Computed properties of ZrCrCO (R3m)

ZrCrCO was modelled from ZrTiCO (R3m; itself made from ZrN by substitution) by replacing Ti by Cr.

How was it computed?
Structure relaxed by PBEsol in the program VASP. Also run on that structure: rSCAN (VASP). Relaxed separately: the machine-learned potential MACE-MPA-0.

Computing times, on virtual CPUs of a shared server
Method | k-points | One run
PBEsol (VASP) | 13×13×13 | 4.3 min on 1 CPU
rSCAN (VASP) | 13×13×13 | 4.6 min on 4 CPUs
MACE-MPA-0 | n/a | under 1 s on 1 CPU
One run is the wall time to compute the 4-atom cell from scratch, at fixed geometry with those k-points, plus any analysis of its bands, orbitals and charges, which differs between methods.

A machine-learned potential finds that this structure, once disturbed, distorts and gains at least 49 meV per atom. The density of states is a broadened average over interpolated bands, and can be 20% or more from the value at the Fermi level itself. The formation energy's elemental references include diamond-cubic C. The Fermi velocity is from interpolated bands, which at times puts it 10 to 20% too low. Bulk ZrCrCO was computed with parallel spins. At its relaxed geometry under PBEsol, the lower of two antiparallel starts ends within 15 meV per magnetic atom, so the true order is left open.

Where are the atoms?
{"space_group": "R3m (No. 160, hexagonal axes)", "abc_angstrom": [3.135, 3.135, 15.112], "angles": [90, 90, 120], "sites": [["C", "3a", 0, 0, 0.9886], ["O", "3a", 0, 0, 0.5006], ["Cr", "3a", 0, 0, 0.2652], ["Zr", "3a", 0, 0, 0.7456]]}

What does the calculation predict?
Property | Method and value
Formation energy (eV/atom) | PBEsol gives −1.317
Spin moment per atom (μB) | PBEsol gives 0.50, rSCAN gives 0.50
Volume per atom (Å³) | PBEsol gives 10.72, MACE-MPA-0 gives 12.23
Density of states at E_F (states/eV per atom) | PBEsol gives 0.18, rSCAN gives 0.15
Mean Fermi velocity (10⁵ m/s) | PBEsol gives 4.3, rSCAN gives 4.9

It has no band gap in PBEsol, and the states at the Fermi level are mainly Cr d and Zr d.

What is known of its stability?
At 0 K, MACE-MPA-0 finds it unstable against strain.